Crystal record: Gd2TiN3 (Immm)

The starting structure is that of GdN (Fm-3m), with 1/3 of the Gd replaced by Ti in one ordered arrangement.

Method
The geometry is from PBEsol (VASP, 520 eV cutoff) under symmetry constraints. Values from the machine-learned potential SevenNet-0 follow a separate relaxation.

Computing times, on virtual CPUs of a shared server
Method | k-points | One run
PBEsol (VASP) | 11×11×11 | 5.2 min on 16 CPUs
SevenNet-0 | n/a | under 1 s on 1 CPU
One run is the wall time to compute the 6-atom cell from scratch, at fixed geometry with those k-points, plus any analysis of its bands, orbitals and charges, which differs between methods.

A machine-learned potential finds that this structure, once disturbed, distorts and gains at least 17 meV per atom. The density of states is a broadened average over interpolated bands, and can be 20% or more from the value at the Fermi level itself. PBEsol: Without U the 4f levels lie too near the Fermi level. The spins were started parallel, and another order may lie lower.

Structure
The crystal is orthorhombic (Immm). Its primitive cell in POSCAR format:
Gd2TiN3
1.0
0 0 -3.2597
0 -4.7163 0
-4.9993 2.3581 1.6299
N Ti Gd
3 1 2
Direct
0.8552 0.3552 0.7104
0.1448 0.6448 0.2896
0.5 0 0
0.5 0.5 0
0.8334 0.8334 0.6669
0.1666 0.1666 0.3331

Properties
Formation energy (eV/atom): PBEsol gives −1.675, SevenNet-0 gives −1.509
Spin moment per atom (μB): PBEsol gives 2.30
Volume per atom (Å³): PBEsol gives 12.81, SevenNet-0 gives 13.31
Bulk modulus (GPa): SevenNet-0 gives 161
Density of states at E_F (states/eV per atom): PBEsol gives 0.29

It has no band gap in PBEsol.

Stability
At 0 K, SevenNet-0 finds it unstable, with imaginary vibration at the zone centre (down to 277i cm⁻¹).